Computed properties of Ga2B2N3As (Pmm2)

This crystal was derived from Al2B2N3P (Pmm2; itself made from BN by substitution) by replacing Al by Ga, then replacing P by As.

Method
We optimised the atoms and lattice with plane-wave rev-vdW-DF2 in VASP, keeping the symmetry. We then ran the hybrid HSE06@PBE (GPAW) on the result.

Computing times, on virtual CPUs of a shared server
Method | k-points | One run
rev-vdW-DF2 (VASP) | 13×6×8 | not given
HSE06@PBE (GPAW) | 7×4×4 | 5.6 min on 4 CPUs
One run is the wall time to compute the 8-atom cell from scratch, at fixed geometry with those k-points, plus any analysis of its bands, orbitals and charges, which differs between methods.

A machine-learned potential finds that this structure, once disturbed, distorts and gains at least 79 meV per atom. The HSE06@PBE k-mesh misses a band edge, which was reached by a step of 0.09 eV along the rev-vdW-DF2 bands.

Structure
data_Ga2B2N3As
_symmetry_space_group_name_H-M 'Pmm2'
_symmetry_Int_Tables_number 25
_cell_length_a 3.083
_cell_length_b 6.769
_cell_length_c 5.407
_cell_angle_alpha 90
_cell_angle_beta 90
_cell_angle_gamma 90
loop_
_atom_site_label
_atom_site_fract_x
_atom_site_fract_y
_atom_site_fract_z
B1 0 0.5 0.4537
B2 0.5 0.5 0.0538
N1 0 0 0.8277
N2 0.5 0 0.3268
N3 0 0.5 0.1799
Ga1 0 0 0.1581
Ga2 0.5 0 0.6591
As1 0.5 0.5 0.6741

Ga has 3 N at 1.79 to 1.80 Å.

Properties
Method | Band gap (eV) | Formation energy (eV/atom) | Volume per atom (Å³)
rev-vdW-DF2 | 1.20 | 0.007 | 14.10
HSE06@PBE | 2.13 | n/a | n/a

In rev-vdW-DF2 the gap is indirect; the valence edge is mainly N p and As p; the conduction edge is mainly B p. Local-orbital LDA in the program CP2K disagrees on the formation energy, giving −0.126 eV/atom.